Relaxed structures: SnPtS4

In a sheet of SnPtS4, every Sn atom was replaced by Zr or Mo. Each began in the structure of SnPtS4, and the atoms and the in-plane lattice relaxed within its symmetry.

A sheet of SnPtS4, relaxed in PBEsol (GPAW):
6
Lattice="6.2052 0 0 0 3.5924 0 0 0 15.8121" pbc="T T F"
S 5.032 1.796 6.507
S 2.203 0 6.615
Sn 0 0 7.906
Pt 3.103 1.796 7.906
S 4.003 0 9.197
S 1.173 1.796 9.305

A sheet of ZrPtS4, unstable to distortion according to a learned potential, relaxed in PBEsol (GPAW):
6
Lattice="5.8189 0 0 0 3.5836 0 0 0 15.8442" pbc="T T F"
S 4.814 1.792 6.422
S 2.13 0 6.516
Zr 0 0 7.922
Pt 2.909 1.792 7.922
S 3.688 0 9.328
S 1.005 1.792 9.422

A sheet of MoPtS4, unstable to distortion according to a learned potential, relaxed in PBEsol (GPAW):
6
Lattice="6.1537 0 0 0 3.3716 0 0 0 15.8044" pbc="T T F"
S 2.013 0 6.596
S 5.062 1.686 6.556
Mo 0 0 7.902
Pt 3.077 1.686 7.902
S 4.141 0 9.208
S 1.092 1.686 9.248
